Relaxed structures: TiPdSi2

Films of TiPdSi2 were cut with (010) or (100) faces. Each has the bulk's composition, and bare surfaces. Indices refer to the conventional cell of the ordered crystal (Pmn21). The in-plane lattice was held at the bulk's, and all atoms relaxed.

The (010) surface of TiPdSi2 (Pmn21), 11.8 Å film, relaxed in PBE (GPAW):
16
Lattice="5.0867 0 0 0 3.9216 0 0 0 23.6327" pbc="T T F"
Pd 1.908 0 6.743
Si 4.37 0 6.907
Si 0.672 1.961 7.478
Ti 3.215 1.961 8.416
Ti 0.704 0 9.377
Si 3.276 0 10.118
Si 1.798 1.961 10.736
Pd 4.403 1.961 11.241
Pd 1.86 0 12.392
Si 4.341 0 12.897
Si 0.733 1.961 13.515
Ti 3.247 1.961 14.256
Ti 0.672 0 15.216
Si 3.215 0 16.155
Si 1.827 1.961 16.725
Pd 4.452 1.961 16.89
